Relaxed structures: Nb2MoPt

In Nb2MoPt, a fraction x of the Mo atoms was replaced by W. Every composition used one cell of 12 atoms with 3 of these sites, and the atoms and the lattice relaxed.

Nb2MoPt (Immm), relaxed in PBEsol (our DFT code):
{"group": "Immm", "cell": {"a": 4.517, "b": 4.519, "c": 6.41}, "sites": [["Mo", "2a", 0, 0, 0], ["Nb", "4j", 0, 0.5, 0.2501], ["Pt", "2c", 0, 0, 0.5]]}

Nb2MoPt (Immm), relaxed in SG4 (VASP):
{"group": "Immm", "cell": {"a": 4.517, "b": 4.519, "c": 6.4}, "sites": [["Mo", "2a", 0, 0, 0], ["Nb", "4j", 0, 0.5, 0.2501], ["Pt", "2c", 0, 0, 0.5]]}

Nb2MoPt (Immm), relaxed in r2SCAN (our DFT code):
{"group": "Immm", "cell": {"a": 4.554, "b": 4.556, "c": 6.44}, "sites": [["Mo", "2a", 0, 0, 0], ["Nb", "4j", 0, 0.5, 0.2501], ["Pt", "2c", 0, 0, 0.5]]}

Nb6Mo2WPt3 (Immm), unstable to distortion according to a learned potential, relaxed in SG4 (VASP) (doubtful: the cells may differ in a second way, such as a distortion that only some of them made, so their differences needn't come from the stated change):
{"group": "Immm", "cell": {"a": 4.52, "b": 6.395, "c": 13.599}, "sites": [["Mo", "4i", 0, 0, 0.3337], ["Nb", "4h", 0, 0.2542, 0.5], ["Nb", "8l", 0, 0.2475, 0.1645], ["Pt", "2d", 0, 0.5, 0], ["Pt", "4j", 0, 0.5, 0.326], ["W", "2a", 0, 0, 0]]}

Nb6Mo2WPt3 (Immm), unstable to distortion according to a learned potential, relaxed in r2SCAN (our DFT code) (doubtful: the cells may differ in a second way, such as a distortion that only some of them made, so their differences needn't come from the stated change):
{"group": "Immm", "cell": {"a": 4.549, "b": 6.433, "c": 13.741}, "sites": [["Mo", "4i", 0, 0, 0.3342], ["Nb", "4h", 0, 0.2565, 0.5], ["Nb", "8l", 0, 0.2466, 0.1636], ["Pt", "2d", 0, 0.5, 0], ["Pt", "4j", 0, 0.5, 0.3228], ["W", "2a", 0, 0, 0]]}

Nb6Mo2WPt3 (Immm), unstable to distortion according to a learned potential, relaxed in HSE06 (our DFT code) (doubtful: the cells may differ in a second way, such as a distortion that only some of them made, so their differences needn't come from the stated change):
{"group": "Immm", "cell": {"a": 4.513, "b": 6.388, "c": 13.8}, "sites": [["Mo", "4i", 0, 0, 0.3351], ["Nb", "4h", 0, 0.2617, 0.5], ["Nb", "8l", 0, 0.2458, 0.1623], ["Pt", "2d", 0, 0.5, 0], ["Pt", "4j", 0, 0.5, 0.3173], ["W", "2a", 0, 0, 0]]}

Nb6MoW2Pt3 (Immm), relaxed in SG4 (VASP) (doubtful: the cells may differ in a second way, such as a distortion that only some of them made, so their differences needn't come from the stated change):
{"group": "Immm", "cell": {"a": 4.528, "b": 6.394, "c": 13.612}, "sites": [["Mo", "2d", 0, 0.5, 0], ["Nb", "4h", 0, 0.2531, 0.5], ["Nb", "8l", 0, 0.2488, 0.1686], ["Pt", "2a", 0, 0, 0], ["Pt", "4i", 0, 0, 0.3396], ["W", "4j", 0, 0.5, 0.3333]]}

Nb6MoW2Pt3 (Immm), relaxed in r2SCAN (our DFT code) (doubtful: the cells may differ in a second way, such as a distortion that only some of them made, so their differences needn't come from the stated change):
{"group": "Immm", "cell": {"a": 4.559, "b": 6.433, "c": 13.738}, "sites": [["Mo", "2d", 0, 0.5, 0], ["Nb", "4h", 0, 0.2538, 0.5], ["Nb", "8l", 0, 0.2485, 0.1694], ["Pt", "2a", 0, 0, 0], ["Pt", "4i", 0, 0, 0.342], ["W", "4j", 0, 0.5, 0.3333]]}

Nb2WPt (Immm), relaxed in PBEsol (our DFT code):
{"group": "Immm", "cell": {"a": 4.534, "b": 4.537, "c": 6.408}, "sites": [["Nb", "4j", 0, 0.5, 0.2501], ["Pt", "2c", 0, 0, 0.5], ["W", "2a", 0, 0, 0]]}

Nb2WPt (Immm), relaxed in SG4 (VASP):
{"group": "Immm", "cell": {"a": 4.533, "b": 4.536, "c": 6.404}, "sites": [["Nb", "4j", 0, 0.5, 0.2501], ["Pt", "2c", 0, 0, 0.5], ["W", "2a", 0, 0, 0]]}

Nb2WPt (Immm), relaxed in r2SCAN (our DFT code):
{"group": "Immm", "cell": {"a": 4.566, "b": 4.569, "c": 6.446}, "sites": [["Nb", "4j", 0, 0.5, 0.2501], ["Pt", "2c", 0, 0, 0.5], ["W", "2a", 0, 0, 0]]}
